SrAlPdGe2 (I-4m2)

SrAlPdGe2 was modelled from SrMgPdGe2 (I-4m2) by replacing Mg by Al.

Method
r2SCAN: meta-GGA DFT (our DFT code), gave the structure
PBEsol: plane-wave DFT (our DFT code), relaxed for itself

Computing times, on virtual CPUs of a shared AMD EPYC server
Method | k-points | One run
r2SCAN (our DFT code) | 10×10×10 | 66 s on 1 CPU
PBEsol (our DFT code) | 10×10×10 | 45 s on 1 CPU
r2SCAN+SOC (our DFT code) | 10×10×10 | 2.1 min on 8 CPUs
HSE06 (our DFT code) | 8×8×8 | 51 s on 6 CPUs
PBEsol+DMFT (w2dynamics) | 10×10×10 | not given
One run is the wall time to compute the 5-atom cell from scratch, at fixed geometry with those k-points, plus any analysis of its bands, orbitals and charges, which differs between methods. DMFT's k-points and times are for primitive cells, which can have fewer atoms, and one run covers its bands and all the iterations of its loop.

The plasma energy is the unscreened one, from the bands' slopes on the Fermi surface, which was sampled on a fine grid of its own, and not on the k-mesh. It is not the plasmon's energy, which is shifted by transitions between bands. Among metals that have been measured, Drude fits to optical data mostly come within 10% of such values for simple and noble metals. They are up to about 40% lower for transition metals and their compounds, and lower still for strongly correlated ones. The mean over directions is a root mean square. The product ρλ of resistivity and mean free path follows from the Fermi surface alone, which was sampled on a fine grid of its own, and not on the k-mesh. It assumes one mean free path λ for all electrons, and gives neither ρ nor λ by itself. The smaller it is, the less resistivity a thin film's or wire's surfaces add. As a guide to real films it is rough: among metals that have been measured, fits to resistivity against thickness match it for some, and are larger for most, at times tenfold. The mean over directions is a harmonic one, and can be far from the value in any one direction: here the values in the basal plane and along c differ by a factor of up to 1.6.

Structure
The crystal is tetragonal (I-4m2). Its primitive cell in POSCAR format:
SrAlPdGe2
1.0
0 -4.2522 0
-4.2522 0 0
2.1261 -2.1261 -5.498
Al Ge Sr Pd
1 2 1 1
Direct
0.25 0.25 0.5
0.3825 0.6175 0.2351
0.6175 0.3825 0.7649
0 0 0
0.75 0.75 0.5

Properties
Method | Formation energy (eV/atom) | Volume per atom (Å³) | Drude plasma energy (mean over directions), in eV | Resistivity times mean free path, ρλ (mean over directions), in 10⁻¹⁶ Ω m²
r2SCAN | −0.628 | 19.88 | 4.31 | 21.3
PBEsol | −0.630 | 19.42 | 4.26 | 20.3

It has no band gap in r2SCAN. It has none in HSE06 either. BLYP in the program VASP disagrees on the volume per atom, giving 21.91 Å³. Dynamical mean-field theory (PBEsol+DMFT in w2dynamics; U = 5.1 eV and J = 0.7 eV on Pd d) describes the paramagnet at 600 K. Such results depend on U and J. The paramagnet is a Fermi liquid. It has a mass enhancement of 1.0 and no large unscreened d moment.

Stability
At 0 K, PBEsol finds an imaginary vibration in a supercell of 135 atoms, which may only come from too few k-points.